Relaxed structures: CuInO2

The amount of Nb in CuInO2 was varied, by putting it in place of one In atom in cells of 28 and 16 atoms. In each cell the atoms and the lattice relaxed.

Nb substituting for In in CuInO2 (R-3m), 14.3% Nb, spin-polarized, relaxed in r2SCAN (VASP) (doubtful: two programs disagree under PBEsol):
{"group": "R-3", "cell": {"a": 8.805, "c": 17.375}, "sites": [["Cu", "3a", 0, 0, 0], ["Cu", "18f", 0.0406, 0.2222, 0.6662], ["In", "18f", 0.0462, 0.2367, 0.1661], ["Nb", "3b", 0, 0, 0.5], ["O", "6c", 0, 0, 0.1051], ["O", "18f", 0.0439, 0.2235, 0.5596], ["O", "18f", 0.0454, 0.2375, 0.7724]]}

Nb substituting for In in CuInO2 (R-3m), 14.3% Nb, spin-polarized, relaxed in PBEsol (Quantum ESPRESSO) (doubtful: two programs disagree under PBEsol):
{"group": "R-3", "cell": {"a": 8.77, "c": 17.279}, "sites": [["Cu", "3a", 0, 0, 0], ["Cu", "18f", 0.038, 0.2169, 0.6664], ["In", "18f", 0.046, 0.2368, 0.1657], ["Nb", "3b", 0, 0, 0.5], ["O", "6c", 0, 0, 0.1047], ["O", "18f", 0.043, 0.2204, 0.56], ["O", "18f", 0.0446, 0.2367, 0.7722]]}

Nb substituting for In in CuInO2 (R-3m), 25% Nb, spin-polarized, relaxed in r2SCAN (VASP) (doubtful: two programs disagree under PBEsol):
{"group": "R-3m", "cell": {"a": 6.664, "c": 17.268}, "sites": [["Cu", "3b", 0, 0, 0.5], ["Cu", "9d", 0, 0.5, 0.5], ["In", "9e", 0, 0.5, 0], ["Nb", "3a", 0, 0, 0], ["O", "6c", 0, 0, 0.3933], ["O", "18h", 0.0122, 0.5061, 0.6067]]}

Nb substituting for In in CuInO2 (R-3m), 25% Nb, spin-polarized, relaxed in PBEsol (Quantum ESPRESSO) (doubtful: two programs disagree under PBEsol):
{"group": "R-3m", "cell": {"a": 6.655, "c": 17.166}, "sites": [["Cu", "3a", 0, 0, 0], ["Cu", "9e", 0, 0.5, 0], ["In", "9d", 0, 0.5, 0.5], ["Nb", "3b", 0, 0, 0.5], ["O", "6c", 0, 0, 0.1066], ["O", "18h", 0.0209, 0.5104, 0.1063]]}
